Relaxed structures: ZnS

Films of ZnS with (11-20) faces were cut to different thicknesses. Each has the bulk's composition, and bare surfaces. The in-plane lattice was held at the bulk's, and all atoms relaxed.

ZnS (R3m), relaxed in PBE (Quantum ESPRESSO):
{"group": "R3m", "cell": {"a": 3.852, "c": 37.827}, "sites": [["S", "3a", 0, 0, 0.0625], ["S", "3a", 0, 0, 0.479], ["S", "3a", 0, 0, 0.6459], ["S", "3a", 0, 0, 0.8958], ["Zn", "3a", 0, 0, 0.0001], ["Zn", "3a", 0, 0, 0.4166], ["Zn", "3a", 0, 0, 0.5834], ["Zn", "3a", 0, 0, 0.8333]]}

The (11-20) surface of ZnS (R3m), 7.7 Å film, relaxed in PBE (Quantum ESPRESSO):
32
Lattice="12.8033 -0.0005 0 -1.1589 6.5711 0 0 0 18.7722" pbc="T T F"
S 1.76 3.681 6.349
S 4.437 6.38 6.343
S 11.815 0.971 6.385
S 8.253 2.693 6.379
Zn 9.621 0.974 6.946
Zn -0.351 3.093 6.933
Zn 6.207 1.897 6.975
Zn 2.323 5.801 6.961
Zn 12.707 0.041 8.319
Zn 2.658 2.767 8.298
Zn 8.829 3.854 8.306
Zn 5.375 5.5 8.284
S 11.178 4.279 8.446
S 7.705 5.939 8.444
S 2.251 0.439 8.478
S 4.989 3.16 8.478
S 11.757 0.994 10.326
S 8.285 2.654 10.328
S 1.671 3.724 10.295
S 4.41 6.446 10.294
Zn 9.409 0.568 10.466
Zn 5.955 2.214 10.488
Zn 12.127 3.327 10.453
Zn 2.079 6.053 10.475
Zn 2.902 2.516 11.811
Zn 9.041 4.26 11.826
Zn 5.628 5.183 11.797
Zn -0.931 6.379 11.839
S 2.34 0.396 12.423
S 5.017 3.094 12.429
S 11.235 4.257 12.388
S 7.673 5.979 12.393

The (11-20) surface of ZnS (R3m), 9.6 Å film, relaxed in PBE (Quantum ESPRESSO):
40
Lattice="12.8033 -0.0005 0 -1.1589 6.5711 0 0 0 20.6962" pbc="T T F"
S 11.834 0.954 6.392
S 8.274 2.699 6.392
S 1.782 3.666 6.367
S 4.468 6.365 6.367
Zn 9.636 0.971 6.927
Zn 6.225 1.894 6.949
Zn -0.336 3.08 6.913
Zn 2.342 5.794 6.936
Zn 2.658 2.775 8.349
Zn 8.842 3.836 8.347
Zn 5.381 5.512 8.345
Zn 12.713 0.039 8.35
S 2.255 0.442 8.432
S 4.99 3.169 8.429
S 11.187 4.276 8.418
S 7.718 5.923 8.413
Zn 9.448 0.581 10.348
S 11.791 0.977 10.348
Zn 5.956 2.196 10.348
S 8.287 2.648 10.348
Zn 12.167 3.318 10.348
S 1.707 3.702 10.348
Zn 2.08 6.041 10.348
S 4.423 6.426 10.348
Zn 12.713 0.039 12.346
S 2.255 0.442 12.265
Zn 2.658 2.775 12.348
S 4.99 3.169 12.267
Zn 8.842 3.836 12.349
S 11.187 4.276 12.278
S 7.718 5.923 12.283
Zn 5.381 5.512 12.351
Zn 6.225 1.894 13.747
Zn 9.636 0.971 13.769
Zn -0.336 3.08 13.783
Zn 2.342 5.794 13.76
S 11.834 0.954 14.304
S 8.274 2.699 14.304
S 1.782 3.666 14.329
S 4.468 6.365 14.33
